Relaxed structures: SnNb2O6

A uniaxial stress strained SnNb2O6 along [100]. Positive strain is tensile. The atoms and the rest of the lattice relaxed, so that the only stress is the imposed one.

SnNb2O6 (C2/c), -1.2% uniaxial strain along [100], relaxed in r2SCAN (VASP):
{"group": "C2/c", "cell": {"a": 16.969, "b": 4.912, "c": 5.593, "beta": 91.08}, "sites": [["Nb", "8f", 0.1698, 0.2421, 0.6782], ["O", "8f", 0.0724, 0.0819, 0.5938], ["O", "8f", 0.1426, 0.4587, 0.9312], ["O", "8f", 0.2189, 0.0614, 0.3515], ["Sn", "4e", 0, 0.23, 0.25]]}

SnNb2O6 (C2/c), -1.2% uniaxial strain along [100], relaxed in PBEsol (VASP):
{"group": "C2/c", "cell": {"a": 16.909, "b": 4.89, "c": 5.564, "beta": 91.06}, "sites": [["Nb", "8f", 0.1697, 0.2415, 0.6754], ["O", "8f", 0.0723, 0.0803, 0.5913], ["O", "8f", 0.1417, 0.4622, 0.9287], ["O", "8f", 0.2194, 0.0606, 0.3525], ["Sn", "4e", 0, 0.2357, 0.25]]}

SnNb2O6 (C2/c), -2.4% uniaxial strain along [100], relaxed in r2SCAN (VASP):
{"group": "C2/c", "cell": {"a": 16.763, "b": 4.934, "c": 5.602, "beta": 90.77}, "sites": [["Nb", "8f", 0.1697, 0.2434, 0.682], ["O", "8f", 0.0719, 0.0837, 0.5943], ["O", "8f", 0.1419, 0.4567, 0.9359], ["O", "8f", 0.2186, 0.0621, 0.3519], ["Sn", "4e", 0, 0.2307, 0.25]]}

SnNb2O6 (C2/c), -2.4% uniaxial strain along [100], relaxed in PBEsol (VASP):
{"group": "C2/c", "cell": {"a": 16.704, "b": 4.914, "c": 5.57, "beta": 90.67}, "sites": [["Nb", "8f", 0.1696, 0.2427, 0.6798], ["O", "8f", 0.0718, 0.0823, 0.592], ["O", "8f", 0.1409, 0.4595, 0.9345], ["O", "8f", 0.2191, 0.0617, 0.353], ["Sn", "4e", 0, 0.2365, 0.25]]}

SnNb2O6 (C2/c), -3.6% uniaxial strain along [100], relaxed in r2SCAN (VASP):
{"group": "C2/c", "cell": {"a": 16.557, "b": 4.956, "c": 5.613, "beta": 90.49}, "sites": [["Nb", "8f", 0.1696, 0.2447, 0.6857], ["O", "8f", 0.0715, 0.0853, 0.5948], ["O", "8f", 0.141, 0.4546, 0.9403], ["O", "8f", 0.2184, 0.0627, 0.3525], ["Sn", "4e", 0, 0.2313, 0.25]]}

SnNb2O6 (C2/c), -3.6% uniaxial strain along [100], relaxed in PBEsol (VASP):
{"group": "C2/c", "cell": {"a": 16.499, "b": 4.937, "c": 5.578, "beta": 90.34}, "sites": [["Nb", "8f", 0.1694, 0.244, 0.6839], ["O", "8f", 0.0713, 0.0843, 0.5927], ["O", "8f", 0.14, 0.4572, 0.9396], ["O", "8f", 0.2188, 0.0623, 0.3537], ["Sn", "4e", 0, 0.2374, 0.25]]}

SnNb2O6 (C2/c), -3.6% uniaxial strain along [100], other dimensions held, relaxed in r2SCAN (VASP):
{"group": "C2/c", "cell": {"a": 16.557, "b": 4.889, "c": 5.586, "beta": 91.35}, "sites": [["Nb", "8f", 0.1691, 0.2441, 0.6828], ["O", "8f", 0.0713, 0.0804, 0.5909], ["O", "8f", 0.1401, 0.4548, 0.9387], ["O", "8f", 0.2185, 0.064, 0.3521], ["Sn", "4e", 0, 0.2372, 0.25]]}

SnNb2O6 (C2/c), -3.6% uniaxial strain along [100], other dimensions held, relaxed in PBEsol (VASP):
{"group": "C2/c", "cell": {"a": 16.498, "b": 4.867, "c": 5.56, "beta": 91.42}, "sites": [["Nb", "8f", 0.169, 0.2434, 0.6805], ["O", "8f", 0.0712, 0.0783, 0.5886], ["O", "8f", 0.1389, 0.4584, 0.9358], ["O", "8f", 0.219, 0.0628, 0.3536], ["Sn", "4e", 0, 0.2437, 0.25]]}
